Relaxed structures: Ge

Films of Ge with (0001) faces were cut to different thicknesses. Hydrogen caps every broken bond. The in-plane lattice was held at the bulk's, and all atoms relaxed.

The (0001) surface of Ge (P63/mmc), 6.7 Å film, hydrogen-capped, relaxed in PBE (GPAW):
6
Lattice="4.0615 0 0 -2.0307 3.5174 0 0 0 20.3135" pbc="T T F"
H 0 2.345 6.547
Ge 0 2.345 8.116
Ge 2.031 1.172 8.911
Ge 2.031 1.172 11.403
Ge 0 2.345 12.197
H 0 2.345 13.767

The (0001) surface of Ge (P63/mmc), 10.1 Å film, hydrogen-capped, relaxed in PBE (GPAW):
8
Lattice="4.0615 0 0 -2.0307 3.5174 0 0 0 23.6645" pbc="T T F"
H 0 2.345 6.548
Ge 0 2.345 8.118
Ge 2.031 1.172 8.913
Ge 2.031 1.172 11.411
Ge 0 2.345 12.254
Ge 0 2.345 14.752
Ge 2.031 1.172 15.546
H 2.031 1.172 17.116

The (0001) surface of Ge (P63/mmc), 16.8 Å film, hydrogen-capped, relaxed in PBE (GPAW):
12
Lattice="4.0615 0 0 -2.0307 3.5174 0 0 0 30.3665" pbc="T T F"
H 0 2.345 6.555
Ge 0 2.345 8.125
Ge 2.031 1.172 8.919
Ge 2.031 1.172 11.419
Ge 0 2.345 12.26
Ge 0 2.345 14.764
Ge 2.031 1.172 15.602
Ge 2.031 1.172 18.107
Ge 0 2.345 18.948
Ge 0 2.345 21.448
Ge 2.031 1.172 22.241
H 2.031 1.172 23.812
